Relaxed structures: Ni2GeO4

In Ni2GeO4, one Ni atom in 8 was replaced by Li, In or Bi. All runs used one cell of 28 atoms, in which the atoms and the lattice relaxed.

Li substituting for Ni in Ni2GeO4 (Fd-3m), 1 in 8, spin-polarized, relaxed in r2SCAN:
{"group": "P2/m", "cell": {"a": 5.762, "b": 5.781, "c": 8.214, "beta": 90.63}, "sites": [["Ge", "2m", 0.2472, 0, 0.1244], ["Ge", "2n", 0.2593, 0.5, 0.3787], ["Li", "1c", 0, 0, 0.5], ["Ni", "1b", 0, 0.5, 0], ["Ni", "1e", 0.5, 0.5, 0], ["Ni", "1g", 0.5, 0, 0.5], ["Ni", "4o", 0.2439, 0.2486, 0.7474], ["O", "2m", 0.0016, 0, 0.7525], ["O", "2m", 0.4978, 0, 0.7506], ["O", "2n", 0.0048, 0.5, 0.2518], ["O", "2n", 0.493, 0.5, 0.7514], ["O", "4o", 0.25, 0.2514, 0.9979], ["O", "4o", 0.2584, 0.2473, 0.5013]]}

Li substituting for Ni in Ni2GeO4 (Fd-3m), 1 in 8, spin-polarized, relaxed in PBEsol:
{"group": "P2/m", "cell": {"a": 5.748, "b": 5.774, "c": 8.181, "beta": 90.63}, "sites": [["Ge", "2m", 0.246, 0, 0.124], ["Ge", "2n", 0.2602, 0.5, 0.3799], ["Li", "1c", 0, 0, 0.5], ["Ni", "1b", 0, 0.5, 0], ["Ni", "1e", 0.5, 0.5, 0], ["Ni", "1g", 0.5, 0, 0.5], ["Ni", "4o", 0.2442, 0.2491, 0.7476], ["O", "2m", 0.0054, 0, 0.7518], ["O", "2m", 0.4958, 0, 0.7498], ["O", "2n", 0.0029, 0.5, 0.2506], ["O", "2n", 0.4897, 0.5, 0.7529], ["O", "4o", 0.2499, 0.2546, 0.9962], ["O", "4o", 0.2583, 0.2447, 0.5031]]}

In substituting for Ni in Ni2GeO4 (Fd-3m), 1 in 8, spin-polarized, relaxed in r2SCAN:
{"group": "P2/m", "cell": {"a": 5.9, "b": 5.878, "c": 8.318, "beta": 90.28}, "sites": [["Ge", "2m", 0.2468, 0, 0.1206], ["Ge", "2n", 0.2485, 0.5, 0.3695], ["In", "1g", 0.5, 0, 0.5], ["Ni", "1b", 0, 0.5, 0], ["Ni", "1c", 0, 0, 0.5], ["Ni", "1e", 0.5, 0.5, 0], ["Ni", "4o", 0.2439, 0.2524, 0.755], ["O", "2m", 0.003, 0, 0.249], ["O", "2m", 0.4975, 0, 0.7588], ["O", "2n", 0.0002, 0.5, 0.2468], ["O", "2n", 0.4994, 0.5, 0.7495], ["O", "4o", 0.2418, 0.2565, 0.501], ["O", "4o", 0.2488, 0.2518, 0.0005]]}

In substituting for Ni in Ni2GeO4 (Fd-3m), 1 in 8, spin-polarized, relaxed in PBEsol:
{"group": "P2/m", "cell": {"a": 5.889, "b": 5.855, "c": 8.288, "beta": 90.36}, "sites": [["Ge", "2m", 0.2461, 0, 0.1201], ["Ge", "2n", 0.2484, 0.5, 0.3686], ["In", "1g", 0.5, 0, 0.5], ["Ni", "1b", 0, 0.5, 0], ["Ni", "1c", 0, 0, 0.5], ["Ni", "1e", 0.5, 0.5, 0], ["Ni", "4o", 0.2436, 0.2524, 0.7551], ["O", "2m", 0.0001, 0, 0.2502], ["O", "2m", 0.4947, 0, 0.7594], ["O", "2n", 0.0027, 0.5, 0.7549], ["O", "2n", 0.4973, 0.5, 0.7507], ["O", "4o", 0.24, 0.2557, 0.5024], ["O", "4o", 0.2488, 0.2553, 0.999]]}

Bi substituting for Ni in Ni2GeO4 (Fd-3m), 1 in 8, spin-polarized, relaxed in r2SCAN:
{"group": "P2/m", "cell": {"a": 5.943, "b": 5.968, "c": 8.37, "beta": 90.74}, "sites": [["Bi", "1c", 0, 0, 0.5], ["Ge", "2m", 0.2553, 0, 0.1135], ["Ge", "2n", 0.2621, 0.5, 0.3657], ["Ni", "1b", 0, 0.5, 0], ["Ni", "1e", 0.5, 0.5, 0], ["Ni", "1g", 0.5, 0, 0.5], ["Ni", "4o", 0.2563, 0.2537, 0.7568], ["O", "2m", 0.0023, 0, 0.7769], ["O", "2m", 0.4969, 0, 0.2469], ["O", "2n", 0.0039, 0.5, 0.2509], ["O", "2n", 0.4959, 0.5, 0.7578], ["O", "4o", 0.2536, 0.2542, 0.9997], ["O", "4o", 0.2741, 0.2682, 0.5003]]}

Bi substituting for Ni in Ni2GeO4 (Fd-3m), 1 in 8, spin-polarized, relaxed in PBEsol:
{"group": "P2/m", "cell": {"a": 5.927, "b": 5.955, "c": 8.326, "beta": 91.18}, "sites": [["Bi", "1c", 0, 0, 0.5], ["Ge", "2m", 0.2562, 0, 0.112], ["Ge", "2n", 0.2642, 0.5, 0.365], ["Ni", "1b", 0, 0.5, 0], ["Ni", "1e", 0.5, 0.5, 0], ["Ni", "1g", 0.5, 0, 0.5], ["Ni", "4o", 0.2549, 0.2536, 0.756], ["O", "2m", 0.0036, 0, 0.779], ["O", "2m", 0.4978, 0, 0.7522], ["O", "2n", 0.002, 0.5, 0.2493], ["O", "2n", 0.4916, 0.5, 0.7594], ["O", "4o", 0.2538, 0.2584, 0.9977], ["O", "4o", 0.2769, 0.267, 0.5015]]}
